Relaxed structures: MgZn2S3

In MgZn2S3, every S atom was replaced by O, Se or Te. Each began in the structure of MgZn2S3, and the atoms and the lattice relaxed within its symmetry.

MgZn2S3 (P3m1), relaxed in TPSS (VASP):
{"group": "P3m1", "cell": {"a": 3.891, "c": 19.111}, "sites": [["Mg", "1a", 0, 0, 0.498], ["Mg", "1b", "1/3", "2/3", 0.8354], ["S", "1a", 0, 0, 0.1273], ["S", "1a", 0, 0, 0.6267], ["S", "1b", "1/3", "2/3", 0.2896], ["S", "1b", "1/3", "2/3", 0.964], ["S", "1c", "2/3", "1/3", 0.4521], ["S", "1c", "2/3", "1/3", 0.7897], ["Zn", "1a", 0, 0, 0.0043], ["Zn", "1b", "1/3", "2/3", 0.1667], ["Zn", "1c", "2/3", "1/3", 0.3292], ["Zn", "1c", "2/3", "1/3", 0.6669]]}

MgZn2O3 (P3m1), relaxed in PBEsol (VASP):
{"group": "P3m1", "cell": {"a": 3.236, "c": 15.696}, "sites": [["Mg", "1a", 0, 0, 0.4986], ["Mg", "1b", "1/3", "2/3", 0.8316], ["O", "1a", 0, 0, 0.1254], ["O", "1a", 0, 0, 0.6244], ["O", "1b", "1/3", "2/3", 0.2924], ["O", "1b", "1/3", "2/3", 0.9577], ["O", "1c", "2/3", "1/3", 0.4599], ["O", "1c", "2/3", "1/3", 0.7929], ["Zn", "1a", 0, 0, 0.9998], ["Zn", "1b", "1/3", "2/3", 0.1663], ["Zn", "1c", "2/3", "1/3", 0.334], ["Zn", "1c", "2/3", "1/3", 0.6671]]}

MgZn2Se3 (P3m1), relaxed in PBEsol+D3 (GPAW):
{"group": "P3m1", "cell": {"a": 4.005, "c": 19.766}, "sites": [["Mg", "1a", 0, 0, 0.4981], ["Mg", "1b", "1/3", "2/3", 0.8366], ["Se", "1a", 0, 0, 0.1279], ["Se", "1a", 0, 0, 0.6269], ["Se", "1b", "1/3", "2/3", 0.289], ["Se", "1b", "1/3", "2/3", 0.9654], ["Se", "1c", "2/3", "1/3", 0.4504], ["Se", "1c", "2/3", "1/3", 0.789], ["Zn", "1a", 0, 0, 0.0054], ["Zn", "1b", "1/3", "2/3", 0.1667], ["Zn", "1c", "2/3", "1/3", 0.3279], ["Zn", "1c", "2/3", "1/3", 0.6667]]}

MgZn2Se3 (P3m1), relaxed in TPSS (VASP):
{"group": "P3m1", "cell": {"a": 4.09, "c": 20.123}, "sites": [["Mg", "1a", 0, 0, 0.4981], ["Mg", "1b", "1/3", "2/3", 0.8356], ["Se", "1a", 0, 0, 0.1274], ["Se", "1a", 0, 0, 0.6268], ["Se", "1b", "1/3", "2/3", 0.2896], ["Se", "1b", "1/3", "2/3", 0.9642], ["Se", "1c", "2/3", "1/3", 0.4518], ["Se", "1c", "2/3", "1/3", 0.7895], ["Zn", "1a", 0, 0, 0.0045], ["Zn", "1b", "1/3", "2/3", 0.1668], ["Zn", "1c", "2/3", "1/3", 0.329], ["Zn", "1c", "2/3", "1/3", 0.6669]]}

MgZn2Se3 (P3m1), relaxed in LDA (CP2K):
{"group": "P3m1", "cell": {"a": 4.017, "c": 19.831}, "sites": [["Mg", "1a", 0, 0, 0.4981], ["Mg", "1b", "1/3", "2/3", 0.8369], ["Se", "1a", 0, 0, 0.1279], ["Se", "1a", 0, 0, 0.6276], ["Se", "1b", "1/3", "2/3", 0.2887], ["Se", "1b", "1/3", "2/3", 0.9662], ["Se", "1c", "2/3", "1/3", 0.4496], ["Se", "1c", "2/3", "1/3", 0.7888], ["Zn", "1a", 0, 0, 0.0055], ["Zn", "1b", "1/3", "2/3", 0.1666], ["Zn", "1c", "2/3", "1/3", 0.3273], ["Zn", "1c", "2/3", "1/3", 0.6667]]}

MgZn2Se3 (P3m1), held on the lattice of MgZn2S3, relaxed in PBEsol (VASP):
{"group": "P3m1", "cell": {"a": 3.851, "c": 18.979}, "sites": [["Mg", "1a", 0, 0, 0.499], ["Mg", "1b", "1/3", "2/3", 0.837], ["Se", "1a", 0, 0, 0.1276], ["Se", "1a", 0, 0, 0.627], ["Se", "1b", "1/3", "2/3", 0.2893], ["Se", "1b", "1/3", "2/3", 0.9648], ["Se", "1c", "2/3", "1/3", 0.4508], ["Se", "1c", "2/3", "1/3", 0.7891], ["Zn", "1a", 0, 0, 0.0045], ["Zn", "1b", "1/3", "2/3", 0.1665], ["Zn", "1c", "2/3", "1/3", 0.328], ["Zn", "1c", "2/3", "1/3", 0.6664]]}
